Relaxed structures: ZnSiN2

In ZnSiN2, one N atom in 18 (next to 1 Si) was replaced by C or S. All runs used one cell of 36 atoms, in which the atoms and the lattice relaxed.

C substituting for N (next to 1 Si) in ZnSiN2 (P3m1), 1 in 18, spin-polarized, relaxed in PBEsol (Quantum ESPRESSO):
{"group": "R3m", "cell": {"a": 9.113, "c": 15.703}, "sites": [["C", "3a", 0, 0, 0.7175], ["N", "3a", 0, 0, 0.0538], ["N", "3a", 0, 0, 0.388], ["N", "9b", 0.2209, 0.4417, 0.5367], ["N", "9b", 0.2215, 0.4429, 0.2006], ["N", "9b", 0.2221, 0.4443, 0.868], ["N", "18c", 0.0012, 0.3344, 0.054], ["Si", "3a", 0, 0, 0.1593], ["Si", "3a", 0, 0, 0.4938], ["Si", "3a", 0, 0, 0.8279], ["Si", "18c", 0.0001, 0.334, 0.1598], ["Zn", "9b", 0.2211, 0.1105, 0.3345], ["Zn", "9b", 0.2216, 0.4432, 0.6687], ["Zn", "9b", 0.2221, 0.111, 0.6672]]}

S substituting for N (next to 1 Si) in ZnSiN2 (P3m1), 1 in 18, relaxed in PBEsol (Quantum ESPRESSO):
{"group": "R3m", "cell": {"a": 9.223, "c": 15.748}, "sites": [["N", "3a", 0, 0, 0.0541], ["N", "3a", 0, 0, 0.3884], ["N", "9b", 0.2207, 0.4414, 0.2002], ["N", "9b", 0.221, 0.442, 0.5364], ["N", "9b", 0.2222, 0.4443, 0.8677], ["N", "18c", 0.0013, 0.3365, 0.7212], ["S", "3a", 0, 0, 0.7096], ["Si", "3a", 0, 0, 0.1598], ["Si", "3a", 0, 0, 0.4943], ["Si", "3a", 0, 0, 0.8418], ["Si", "18c", 0.0007, 0.3338, 0.8267], ["Zn", "9b", 0.2032, 0.4064, 0.3281], ["Zn", "9b", 0.2214, 0.1107, 0.3355], ["Zn", "9b", 0.2221, 0.4441, 0.6704]]}
